Relaxed structures: Si2N2O

A uniaxial stress strained Si2N2O along [100]. Positive strain is tensile. The atoms and the rest of the lattice relaxed, so that the only stress is the imposed one.

Si2N2O (Cmc21), -2% uniaxial strain along [100], relaxed in LDA (VASP):
{"group": "Cmc2_1", "cell": {"a": 8.709, "b": 5.527, "c": 4.856}, "sites": [["N", "8b", 0.2175, 0.1239, 0.883], ["O", "4a", 0, 0.2148, 0.285], ["Si", "8b", 0.1783, 0.1497, 0.2282]]}

Si2N2O (Cmc21), -1% uniaxial strain along [100], relaxed in LDA (VASP):
{"group": "Cmc2_1", "cell": {"a": 8.798, "b": 5.512, "c": 4.85}, "sites": [["N", "8b", 0.2182, 0.1238, 0.8836], ["O", "4a", 0, 0.2122, 0.283], ["Si", "8b", 0.1776, 0.1502, 0.2286]]}

Si2N2O (Cmc21), +1% uniaxial strain along [100], relaxed in LDA (VASP):
{"group": "Cmc2_1", "cell": {"a": 8.976, "b": 5.477, "c": 4.838}, "sites": [["N", "8b", 0.2189, 0.1238, 0.8845], ["O", "4a", 0, 0.2084, 0.2795], ["Si", "8b", 0.1762, 0.1515, 0.2294]]}

Si2N2O (Cmc21), +2% uniaxial strain along [100], relaxed in LDA (VASP):
{"group": "Cmc2_1", "cell": {"a": 9.065, "b": 5.459, "c": 4.831}, "sites": [["N", "8b", 0.219, 0.1238, 0.8848], ["O", "4a", 0, 0.2071, 0.2782], ["Si", "8b", 0.1754, 0.1522, 0.2297]]}

Si2N2O (Cmc21), +2% uniaxial strain along [100], other dimensions held, relaxed in LDA (VASP):
{"group": "Cmc2_1", "cell": {"a": 9.065, "b": 5.495, "c": 4.845}, "sites": [["N", "8b", 0.2208, 0.1233, 0.8857], ["O", "4a", 0, 0.2019, 0.276], ["Si", "8b", 0.1761, 0.1509, 0.2299]]}
